Relaxed structures: TaNb4N5

Hydrostatic pressure was applied to TaNb4N5. The atoms and the lattice relaxed at each pressure.

TaNb4N5 (R-3m), unstable to distortion according to a learned potential, relaxed in r2SCAN (VASP):
{"group": "R-3m", "cell": {"a": 3.12, "c": 38.178}, "sites": [["N", "3a", 0, 0, 0], ["N", "6c", 0, 0, 0.1985], ["N", "6c", 0, 0, 0.3998], ["Nb", "6c", 0, 0, 0.1001], ["Nb", "6c", 0, 0, 0.3006], ["Ta", "3b", 0, 0, 0.5]]}

TaNb4N5 (R-3m), at 1.5 GPa, relaxed in r2SCAN (VASP):
{"group": "R-3m", "cell": {"a": 3.116, "c": 38.12}, "sites": [["N", "3a", 0, 0, 0], ["N", "6c", 0, 0, 0.1986], ["N", "6c", 0, 0, 0.3998], ["Nb", "6c", 0, 0, 0.1001], ["Nb", "6c", 0, 0, 0.3006], ["Ta", "3b", 0, 0, 0.5]]}

TaNb4N5 (R-3m), at 1.5 GPa, relaxed in PBEsol (VASP):
{"group": "R-3m", "cell": {"a": 3.094, "c": 37.835}, "sites": [["N", "3a", 0, 0, 0], ["N", "6c", 0, 0, 0.1991], ["N", "6c", 0, 0, 0.3999], ["Nb", "6c", 0, 0, 0.0999], ["Nb", "6c", 0, 0, 0.3003], ["Ta", "3b", 0, 0, 0.5]]}

TaNb4N5 (R-3m), at 3 GPa, relaxed in r2SCAN (VASP):
{"group": "R-3m", "cell": {"a": 3.111, "c": 38.062}, "sites": [["N", "3a", 0, 0, 0], ["N", "6c", 0, 0, 0.1986], ["N", "6c", 0, 0, 0.3998], ["Nb", "6c", 0, 0, 0.1001], ["Nb", "6c", 0, 0, 0.3005], ["Ta", "3b", 0, 0, 0.5]]}

TaNb4N5 (R-3m), at 3 GPa, relaxed in PBEsol (VASP):
{"group": "R-3m", "cell": {"a": 3.089, "c": 37.779}, "sites": [["N", "3a", 0, 0, 0], ["N", "6c", 0, 0, 0.1991], ["N", "6c", 0, 0, 0.3998], ["Nb", "6c", 0, 0, 0.0999], ["Nb", "6c", 0, 0, 0.3003], ["Ta", "3b", 0, 0, 0.5]]}

TaNb4N5 (R-3m), at 4.5 GPa, relaxed in r2SCAN (VASP):
{"group": "R-3m", "cell": {"a": 3.106, "c": 38.005}, "sites": [["N", "3a", 0, 0, 0], ["N", "6c", 0, 0, 0.1986], ["N", "6c", 0, 0, 0.3998], ["Nb", "6c", 0, 0, 0.1001], ["Nb", "6c", 0, 0, 0.3005], ["Ta", "3b", 0, 0, 0.5]]}

TaNb4N5 (R-3m), at 4.5 GPa, relaxed in PBEsol (VASP):
{"group": "R-3m", "cell": {"a": 3.085, "c": 37.725}, "sites": [["N", "3a", 0, 0, 0], ["N", "6c", 0, 0, 0.1991], ["N", "6c", 0, 0, 0.3998], ["Nb", "6c", 0, 0, 0.0999], ["Nb", "6c", 0, 0, 0.3003], ["Ta", "3b", 0, 0, 0.5]]}

TaNb4N5 (R-3m), at 6 GPa, relaxed in r2SCAN (VASP):
{"group": "R-3m", "cell": {"a": 3.102, "c": 37.949}, "sites": [["N", "3a", 0, 0, 0], ["N", "6c", 0, 0, 0.1987], ["N", "6c", 0, 0, 0.3998], ["Nb", "6c", 0, 0, 0.1001], ["Nb", "6c", 0, 0, 0.3005], ["Ta", "3b", 0, 0, 0.5]]}

TaNb4N5 (R-3m), at 6 GPa, relaxed in PBEsol (VASP):
{"group": "R-3m", "cell": {"a": 3.081, "c": 37.672}, "sites": [["N", "3a", 0, 0, 0], ["N", "6c", 0, 0, 0.1991], ["N", "6c", 0, 0, 0.3998], ["Nb", "6c", 0, 0, 0.0999], ["Nb", "6c", 0, 0, 0.3003], ["Ta", "3b", 0, 0, 0.5]]}
